Monoclinic Hf2Se3 from first principles

The starting structure is a calculated one from the Alexandria database (agm002185363).

How was it computed?
We optimised the atoms and lattice with plane-wave r2SCAN in our DFT code, keeping the symmetry. For comparison we relaxed it with PBEsol (our DFT code) and the machine-learned potential PET-OMat-S.

Computing times, on virtual CPUs of a shared AMD EPYC server
Method | k-points | One run
r2SCAN (our DFT code) | 6×6×5 | 2 min on 1 CPU
r2SCAN (VASP) | 6×6×5 | not given
PBEsol (our DFT code) | 6×6×5 | 81 s on 1 CPU
v2-sregTM (VASP) | 6×6×5 | not given
HSE06 (our DFT code) | 6×6×5 | 1.7 min on 8 CPUs
PET-OMat-S | n/a | under 1 s on 1 CPU
One run is the wall time to compute the 10-atom cell from scratch, at fixed geometry with those k-points, plus any analysis of its bands, orbitals and charges, which differs between methods.

The density of states is a broadened average over interpolated bands, and can be 20% or more from the value at the Fermi level itself.

Where are the atoms?
{"space_group": "C2/c (No. 15)", "abc_angstrom": [6.514, 11.276, 6.465], "angles": [90, 109.55, 90], "sites": [["Se", "4d", 0.25, 0.75, 0], ["Se", "8f", 0.2366, 0.4208, 0.0037], ["Hf", "4e", 0, 0.2478, 0.75], ["Hf", "4e", 0, 0.0823, 0.25]]}

What is known of its stability?
At 0 K, PBEsol finds no imaginary vibration at the zone centre, though PET-OMat-S finds it unstable, with imaginary vibration at the zone centre (down to 40i cm⁻¹).

What does the calculation predict?
Property | r2SCAN | PBEsol | PET-OMat-S
Formation energy (eV/atom) | −1.380 | −1.248 | −1.193
Volume per atom (Å³) | 22.38 | 21.55 | 22.55
Bulk modulus (GPa) | n/a | 87 | n/a
Density of states at E_F (states/eV per atom) | 0.43 | 0.44 | n/a
Shear modulus (GPa) | n/a | 50 | n/a
Debye temperature from elasticity (K) | n/a | 278 | n/a
Highest phonon at Γ (cm⁻¹) | n/a | 240 | 221

It has no band gap in r2SCAN, and the states at the Fermi level are mainly Hf d. It has none in HSE06 either.